Relaxed structures: Cd2Hg2ZnS5

In Cd2Hg2ZnS5, every S atom was replaced by Se or Te. Each began in the structure of Cd2Hg2ZnS5, and the atoms and the lattice relaxed within its symmetry.

Cd2Hg2ZnS5 (Imm2), relaxed in PBE+D3 (VASP):
{"group": "Imm2", "cell": {"a": 4.071, "b": 4.075, "c": 29.154}, "sites": [["Cd", "2a", 0, 0, 0.2062], ["Cd", "2a", 0, 0, 0.998], ["Hg", "2a", 0, 0, 0.3939], ["Hg", "2a", 0, 0, 0.6021], ["S", "2b", 0, 0.5, 0.155], ["S", "2b", 0, 0.5, 0.3411], ["S", "2b", 0, 0.5, 0.5494], ["S", "2b", 0, 0.5, 0.758], ["S", "2b", 0, 0.5, 0.9468], ["Zn", "2a", 0, 0, 0.7997]]}

Cd2Hg2ZnS5 (Imm2), relaxed in LDA (SIESTA):
{"group": "Imm2", "cell": {"a": 4.027, "b": 4.03, "c": 28.678}, "sites": [["Cd", "2b", 0, 0.5, 0.2061], ["Cd", "2b", 0, 0.5, 0.9981], ["Hg", "2b", 0, 0.5, 0.3941], ["Hg", "2b", 0, 0.5, 0.6021], ["S", "2a", 0, 0, 0.155], ["S", "2a", 0, 0, 0.3414], ["S", "2a", 0, 0, 0.5493], ["S", "2a", 0, 0, 0.7575], ["S", "2a", 0, 0, 0.947], ["Zn", "2b", 0, 0.5, 0.7994]]}

Cd2Hg2ZnSe5 (Imm2), relaxed in LDA (SIESTA):
{"group": "Imm2", "cell": {"a": 4.227, "b": 4.229, "c": 29.857}, "sites": [["Cd", "2a", 0, 0, 0.2056], ["Cd", "2a", 0, 0, 0.9983], ["Hg", "2a", 0, 0, 0.3947], ["Hg", "2a", 0, 0, 0.6019], ["Se", "2b", 0, 0.5, 0.1544], ["Se", "2b", 0, 0.5, 0.3422], ["Se", "2b", 0, 0.5, 0.5495], ["Se", "2b", 0, 0.5, 0.7569], ["Se", "2b", 0, 0.5, 0.9472], ["Zn", "2a", 0, 0, 0.7993]]}

Cd2Hg2ZnTe5 (Imm2), relaxed in PBE+D3 (VASP):
{"group": "Imm2", "cell": {"a": 4.561, "b": 4.566, "c": 32.265}, "sites": [["Cd", "2a", 0, 0, 0.2045], ["Cd", "2a", 0, 0, 0.9985], ["Hg", "2a", 0, 0, 0.3954], ["Hg", "2a", 0, 0, 0.6015], ["Te", "2b", 0, 0.5, 0.1534], ["Te", "2b", 0, 0.5, 0.3436], ["Te", "2b", 0, 0.5, 0.5497], ["Te", "2b", 0, 0.5, 0.7561], ["Te", "2b", 0, 0.5, 0.9473], ["Zn", "2a", 0, 0, 0.7999]]}

Cd2Hg2ZnTe5 (Imm2), relaxed in LDA (SIESTA):
{"group": "Imm2", "cell": {"a": 4.51, "b": 4.513, "c": 31.737}, "sites": [["Cd", "2b", 0, 0.5, 0.2044], ["Cd", "2b", 0, 0.5, 0.9986], ["Hg", "2b", 0, 0.5, 0.3959], ["Hg", "2b", 0, 0.5, 0.6015], ["Te", "2a", 0, 0, 0.1532], ["Te", "2a", 0, 0, 0.3439], ["Te", "2a", 0, 0, 0.5499], ["Te", "2a", 0, 0, 0.7557], ["Te", "2a", 0, 0, 0.9475], ["Zn", "2b", 0, 0.5, 0.7994]]}

Cd2Hg2ZnSe5 (Imm2), held on the lattice of Cd2Hg2ZnS5, relaxed in PBEsol (Quantum ESPRESSO):
{"group": "Imm2", "cell": {"a": 4.053, "b": 4.057, "c": 28.965}, "sites": [["Cd", "2b", 0, 0.5, 0.2061], ["Cd", "2b", 0, 0.5, 0.998], ["Hg", "2b", 0, 0.5, 0.394], ["Hg", "2b", 0, 0.5, 0.6021], ["Se", "2a", 0, 0, 0.1548], ["Se", "2a", 0, 0, 0.3413], ["Se", "2a", 0, 0, 0.5495], ["Se", "2a", 0, 0, 0.7578], ["Se", "2a", 0, 0, 0.9468], ["Zn", "2b", 0, 0.5, 0.7996]]}

Cd2Hg2ZnSe5 (Imm2), held on the lattice of Cd2Hg2ZnS5, relaxed in LDA (SIESTA):
{"group": "Imm2", "cell": {"a": 4.027, "b": 4.031, "c": 28.677}, "sites": [["Cd", "2b", 0, 0.5, 0.2061], ["Cd", "2b", 0, 0.5, 0.9982], ["Hg", "2b", 0, 0.5, 0.3942], ["Hg", "2b", 0, 0.5, 0.6021], ["Se", "2a", 0, 0, 0.1551], ["Se", "2a", 0, 0, 0.3413], ["Se", "2a", 0, 0, 0.5493], ["Se", "2a", 0, 0, 0.7574], ["Se", "2a", 0, 0, 0.9472], ["Zn", "2b", 0, 0.5, 0.7992]]}
